Monoclinic Cd5HgSTe5 from first principles

The starting structure is that of CdTe (P6_3mc), with 1/6 of the Cd replaced by Hg and 1/6 of the Te replaced by S in one ordered arrangement.

VASP relaxed the cell in PBEsol, with PBE PAW potentials (S, Cd, Te, Hg), a 450 eV cutoff, Gaussian smearing of 0.02 eV. That geometry also served for the hybrid PBE0@PBE (GPAW). A copy was also relaxed with the machine-learned potential PET-OMat-S.

Computing times, on virtual CPUs of a shared server
Method | k-points | One run
PBEsol (VASP) | 6×6×3 | not given
GLLB-SC (GPAW) | 6×6×3 | 4.8 min on 4 CPUs
PBE0@PBE (GPAW) | 3×3×2 | 6.6 min on 4 CPUs
PET-OMat-S | n/a | under 1 s on 1 CPU
One run is the wall time to compute the 12-atom cell from scratch, at fixed geometry with those k-points, plus any analysis of its bands, orbitals and charges, which differs between methods.

Spin-orbit coupling is left out of the properties listed below, though the crystal holds Hg and Te. The formation energy's elemental references include the S8 molecule.

Property | Method and value
Band gap (eV) | PBEsol gives 0.28, PBE0@PBE gives 1.75
Formation energy (eV/atom) | PBEsol gives −0.356, PET-OMat-S gives −0.421
Volume per atom (Å³) | PBEsol gives 32.56, PET-OMat-S gives 34.57
Bulk modulus (GPa) | PET-OMat-S gives 36

The PBEsol gap is so narrow that the bands may be crossed or inverted.

At 0 K, PET-OMat-S finds no imaginary vibration in a supercell of 48 atoms.

data_Cd5HgSTe5
_symmetry_space_group_name_H-M 'Cm'
_symmetry_Int_Tables_number 8
_cell_length_a 16.73
_cell_length_b 4.516
_cell_length_c 10.739
_cell_angle_alpha 90
_cell_angle_beta 105.65
_cell_angle_gamma 90
loop_
_atom_site_label
_atom_site_fract_x
_atom_site_fract_y
_atom_site_fract_z
S1 0.4037 0 0.9291
Cd1 0.5461 0 0.0967
Cd2 0.2877 0 0.043
Cd3 0.222 0 0.4403
Cd4 0.9447 0 0.3941
Cd5 0.8886 0 0.802
Te1 0.6842 0 0.9885
Te2 0.3475 0 0.3137
Te3 0.066 0 0.2575
Te4 0.0094 0 0.662
Te5 0.7392 0 0.6011
Hg1 0.6108 0 0.7218